Crystal record: Cs2K4I5Br (Amm2)

This crystal was modelled from CsK2Br3 (I4/mmm) by replacing 83.3% of the Br by I in an ordered pattern.

Method
r2SCAN: meta-GGA DFT (our DFT code), gave the structure
PBEsol: plane-wave DFT (our DFT code), relaxed for itself
PET-OMat-S: machine-learned potential, relaxed for itself

Computing times, on virtual CPUs of a shared AMD EPYC server
Method | k-points | One run
r2SCAN (our DFT code) | 4×4×4 | 95 s on 2 CPUs
PBEsol (our DFT code) | 4×4×4 | 93 s on 1 CPU
MS-PBEl (VASP) | 4×4×4 | not given
r2SCAN+D4 (our DFT code) | 4×4×4 | 62 s on 2 CPUs
HSE06 (our DFT code) | 3×3×3 | 80 s on 4 CPUs
PET-OMat-S | n/a | under 1 s on 1 CPU
One run is the wall time to compute the 12-atom cell from scratch, at fixed geometry with those k-points, plus any analysis of its bands, orbitals and charges, which differs between methods. Semilocal runs correct the energies, forces and stresses of HSE06 (our DFT code) for a coarse k-mesh, and a single run's time leaves them out.

Spin-orbit coupling is left out of the properties listed below, though the crystal holds I. The formation energy's elemental references include the Br2 molecule and the I2 molecule.

Structure
The crystal is orthorhombic, Amm2 (No. 38), with a = 7.360 Å, b = 7.359 Å, c = 21.702 Å. Its sites are K 2a (0, 0, 0.6683), 2b (1/2, 0, 0.1664), 2b (1/2, 0, 0.8336), 2a (0, 0, 0.3251); I 2a (0, 0, 0.4991), 2b (1/2, 0, 0.0006), 2a (0, 0, 0.8296), 2b (1/2, 0, 0.3251), 2b (1/2, 0, 0.6724); Br 2a (0, 0, 0.1736); Cs 2a (0, 0, 0.0081), 2b (1/2, 0, 0.4980).

Properties
Property | r2SCAN | PBEsol | PET-OMat-S
Band gap (eV) | 4.43 | 3.78 | n/a
Formation energy (eV/atom) | −1.855 | −1.661 | −1.639
Volume per atom (Å³) | 48.97 | 46.86 | 50.65
Harmonic-mean electron mass (m_e) | 0.368 | 0.346 | n/a
Harmonic-mean hole mass (m_e) | 1.28 | 1.09 | n/a

In r2SCAN the gap is direct in this ordered cell; the valence edge is mainly I p; the conduction edge is mainly K s and Cs s.

Stability
At 0 K, r2SCAN finds a vibration that is very soft or unstable. Its r2SCAN energy of mixing from CsK2Br3 and CsK2I3 in the I4/mmm structure is +10 meV/atom.